Relaxed structures: HfZrSn

In HfZrSn, every Sn atom was replaced by Ga, Ge, In or Pb. Each began in the structure of HfZrSn, and the atoms and the lattice relaxed within its symmetry.

HfZrSn (P4/nmm), relaxed in BEEF-vdW (VASP):
{"group": "P4/nmm", "origin": 2, "cell": {"a": 4.16, "c": 7.971}, "sites": [["Hf", "2a", 0.25, 0.75, 0], ["Sn", "2c", 0.25, 0.25, 0.2776], ["Zr", "2c", 0.25, 0.25, 0.6501]]}

HfZrSn (P4/nmm), relaxed in HSE06 (our DFT code):
{"group": "P4/nmm", "origin": 2, "cell": {"a": 4.153, "c": 7.889}, "sites": [["Hf", "2a", 0.25, 0.75, 0], ["Sn", "2c", 0.25, 0.25, 0.277], ["Zr", "2c", 0.25, 0.25, 0.6511]]}

HfZrSn (P4/nmm), relaxed in HSEsol (our DFT code):
{"group": "P4/nmm", "origin": 2, "cell": {"a": 4.103, "c": 7.865}, "sites": [["Hf", "2a", 0.25, 0.75, 0], ["Sn", "2c", 0.25, 0.25, 0.2761], ["Zr", "2c", 0.25, 0.25, 0.6484]]}

HfZrGa (P4/nmm), relaxed in PBEsol (our DFT code):
{"group": "P4/nmm", "origin": 2, "cell": {"a": 3.972, "c": 7.531}, "sites": [["Ga", "2c", 0.25, 0.25, 0.2781], ["Hf", "2a", 0.25, 0.75, 0], ["Zr", "2c", 0.25, 0.25, 0.6494]]}

HfZrGa (P4/nmm), relaxed in BEEF-vdW (VASP):
{"group": "P4/nmm", "origin": 2, "cell": {"a": 4.045, "c": 7.594}, "sites": [["Ga", "2c", 0.25, 0.25, 0.278], ["Hf", "2a", 0.25, 0.75, 0], ["Zr", "2c", 0.25, 0.25, 0.6516]]}

HfZrGa (P4/nmm), relaxed in HSE06 (our DFT code):
{"group": "P4/nmm", "origin": 2, "cell": {"a": 4.056, "c": 7.523}, "sites": [["Ga", "2c", 0.25, 0.25, 0.2767], ["Hf", "2a", 0.25, 0.75, 0], ["Zr", "2c", 0.25, 0.25, 0.6541]]}

HfZrGa (P4/nmm), relaxed in HSEsol (our DFT code):
{"group": "P4/nmm", "origin": 2, "cell": {"a": 4.01, "c": 7.479}, "sites": [["Ga", "2c", 0.25, 0.25, 0.277], ["Hf", "2a", 0.25, 0.75, 0], ["Zr", "2c", 0.25, 0.25, 0.6532]]}

HfZrGe (P4/nmm), relaxed in r2SCAN (our DFT code):
{"group": "P4/nmm", "origin": 2, "cell": {"a": 3.958, "c": 7.627}, "sites": [["Ge", "2c", 0.25, 0.25, 0.2721], ["Hf", "2a", 0.25, 0.75, 0], ["Zr", "2c", 0.25, 0.25, 0.6414]]}

HfZrGe (P4/nmm), relaxed in PBEsol (our DFT code):
{"group": "P4/nmm", "origin": 2, "cell": {"a": 3.91, "c": 7.595}, "sites": [["Ge", "2c", 0.25, 0.25, 0.273], ["Hf", "2a", 0.25, 0.75, 0], ["Zr", "2c", 0.25, 0.25, 0.6399]]}

HfZrGe (P4/nmm), relaxed in BEEF-vdW (VASP):
{"group": "P4/nmm", "origin": 2, "cell": {"a": 3.973, "c": 7.654}, "sites": [["Ge", "2c", 0.25, 0.25, 0.273], ["Hf", "2a", 0.25, 0.75, 0], ["Zr", "2c", 0.25, 0.25, 0.6414]]}

HfZrGe (P4/nmm), relaxed in HSE06 (our DFT code):
{"group": "P4/nmm", "origin": 2, "cell": {"a": 3.963, "c": 7.608}, "sites": [["Ge", "2c", 0.25, 0.25, 0.2721], ["Hf", "2a", 0.25, 0.75, 0], ["Zr", "2c", 0.25, 0.25, 0.6413]]}

HfZrGe (P4/nmm), relaxed in HSEsol (our DFT code):
{"group": "P4/nmm", "origin": 2, "cell": {"a": 3.921, "c": 7.571}, "sites": [["Ge", "2c", 0.25, 0.25, 0.2719], ["Hf", "2a", 0.25, 0.75, 0], ["Zr", "2c", 0.25, 0.25, 0.6405]]}

HfZrIn (P4/nmm), relaxed in PBEsol (our DFT code):
{"group": "P4/nmm", "origin": 2, "cell": {"a": 4.152, "c": 7.782}, "sites": [["Hf", "2a", 0.25, 0.75, 0], ["In", "2c", 0.25, 0.25, 0.2847], ["Zr", "2c", 0.25, 0.25, 0.6649]]}

HfZrIn (P4/nmm), relaxed in BEEF-vdW (VASP):
{"group": "P4/nmm", "origin": 2, "cell": {"a": 4.239, "c": 7.853}, "sites": [["Hf", "2a", 0.25, 0.75, 0], ["In", "2c", 0.25, 0.25, 0.2875], ["Zr", "2c", 0.25, 0.25, 0.6718]]}

HfZrIn (P4/nmm), relaxed in HSE06 (our DFT code):
{"group": "P4/nmm", "origin": 2, "cell": {"a": 4.227, "c": 7.798}, "sites": [["Hf", "2a", 0.25, 0.75, 0], ["In", "2c", 0.25, 0.25, 0.2849], ["Zr", "2c", 0.25, 0.25, 0.6705]]}

HfZrIn (P4/nmm), relaxed in HSEsol (our DFT code):
{"group": "P4/nmm", "origin": 2, "cell": {"a": 4.182, "c": 7.743}, "sites": [["Hf", "2a", 0.25, 0.75, 0], ["In", "2c", 0.25, 0.25, 0.2844], ["Zr", "2c", 0.25, 0.25, 0.6688]]}

HfZrPb (P4/nmm), relaxed in PBEsol (our DFT code):
{"group": "P4/nmm", "origin": 2, "cell": {"a": 4.13, "c": 8.007}, "sites": [["Hf", "2a", 0.25, 0.75, 0], ["Pb", "2c", 0.25, 0.25, 0.2787], ["Zr", "2c", 0.25, 0.25, 0.6487]]}

HfZrPb (P4/nmm), relaxed in BEEF-vdW (VASP):
{"group": "P4/nmm", "origin": 2, "cell": {"a": 4.247, "c": 7.997}, "sites": [["Hf", "2a", 0.25, 0.75, 0], ["Pb", "2c", 0.25, 0.25, 0.2851], ["Zr", "2c", 0.25, 0.25, 0.6632]]}

HfZrPb (P4/nmm), relaxed in HSE06 (our DFT code):
{"group": "P4/nmm", "origin": 2, "cell": {"a": 4.213, "c": 7.932}, "sites": [["Hf", "2a", 0.25, 0.75, 0], ["Pb", "2c", 0.25, 0.25, 0.282], ["Zr", "2c", 0.25, 0.25, 0.659]]}

HfZrPb (P4/nmm), relaxed in HSEsol (our DFT code):
{"group": "P4/nmm", "origin": 2, "cell": {"a": 4.157, "c": 7.914}, "sites": [["Hf", "2a", 0.25, 0.75, 0], ["Pb", "2c", 0.25, 0.25, 0.2798], ["Zr", "2c", 0.25, 0.25, 0.6543]]}

HfZrPb (P4/nmm), held on the lattice of HfZrSn, relaxed in r2SCAN (our DFT code):
{"group": "P4/nmm", "origin": 2, "cell": {"a": 4.143, "c": 7.936}, "sites": [["Hf", "2a", 0.25, 0.75, 0], ["Pb", "2c", 0.25, 0.25, 0.2795], ["Zr", "2c", 0.25, 0.25, 0.6516]]}

HfZrPb (P4/nmm), held on the lattice of HfZrSn, relaxed in PBEsol (our DFT code):
{"group": "P4/nmm", "origin": 2, "cell": {"a": 4.083, "c": 7.92}, "sites": [["Hf", "2a", 0.25, 0.75, 0], ["Pb", "2c", 0.25, 0.25, 0.2784], ["Zr", "2c", 0.25, 0.25, 0.6472]]}

HfZrPb (P4/nmm), held on the lattice of HfZrSn, relaxed in BEEF-vdW (VASP):
{"group": "P4/nmm", "origin": 2, "cell": {"a": 4.16, "c": 7.971}, "sites": [["Hf", "2a", 0.25, 0.75, 0], ["Pb", "2c", 0.25, 0.25, 0.2813], ["Zr", "2c", 0.25, 0.25, 0.6534]]}

HfZrPb (P4/nmm), held on the lattice of HfZrSn, relaxed in HSE06 (our DFT code):
{"group": "P4/nmm", "origin": 2, "cell": {"a": 4.153, "c": 7.889}, "sites": [["Hf", "2a", 0.25, 0.75, 0], ["Pb", "2c", 0.25, 0.25, 0.2806], ["Zr", "2c", 0.25, 0.25, 0.6545]]}

HfZrPb (P4/nmm), held on the lattice of HfZrSn, relaxed in HSEsol (our DFT code):
{"group": "P4/nmm", "origin": 2, "cell": {"a": 4.103, "c": 7.865}, "sites": [["Hf", "2a", 0.25, 0.75, 0], ["Pb", "2c", 0.25, 0.25, 0.2789], ["Zr", "2c", 0.25, 0.25, 0.6508]]}
